Cubic LiCu4In from first principles

LiCu4In was derived from MgCu4In (F-43m) by replacing Mg by Li.

VASP relaxed the cell in r2SCAN, with PBE PAW potentials (Li_sv, Cu, In_d), a 520 eV cutoff, Gaussian smearing of 0.1 eV. That geometry also served for RPA@r2SCAN (VASP). A copy was also relaxed with the machine-learned potential PET-OMat-S.

Computing times, on virtual CPUs of a shared Intel Xeon server
Method | k-points | One run
r2SCAN (VASP) | 9×9×9 | not given
r2SCAN (GPAW) | 9×9×9 | 2.5 min on 2 CPUs
r2SCAN-L (VASP) | 9×9×9 | not given
RPA@r2SCAN (VASP) | n/a | not given
PET-OMat-S | n/a | under 1 s on 1 CPU
One run is the wall time to compute the 6-atom cell from scratch, at fixed geometry with those k-points, plus any analysis of its bands, orbitals and charges, which differs between methods. The RPA's time for a cell covers about twenty starts of its program, on the primitive cell and several k-meshes, which count as one run.

The RPA's numerical error is about 5 meV per atom in a crystal with a clear gap and 15 in one without, or at times three times that, so it doesn't resolve smaller differences. The density of states is a broadened average over interpolated bands, and can be 20% or more from the value at the Fermi level itself.

Cubic, F-43m (No. 216), with a = 6.936 Å
Li 4a (0, 0, 0)
Cu 16e (0.125, 0.125, 0.625)
In 4c (1/4, 1/4, 1/4)

Property | Method and value
Formation energy (eV/atom) | r2SCAN gives −0.105, RPA@r2SCAN gives −0.097, PET-OMat-S gives −0.091
Volume per atom (Å³) | r2SCAN gives 13.90, PET-OMat-S gives 14.28
Bulk modulus (GPa) | PET-OMat-S gives 86
Density of states at E_F (states/eV per atom) | r2SCAN gives 0.42

It has no band gap in r2SCAN, and the states at the Fermi level are mainly Cu d and Cu p.

At 0 K, PET-OMat-S finds no imaginary vibration in a supercell of 48 atoms.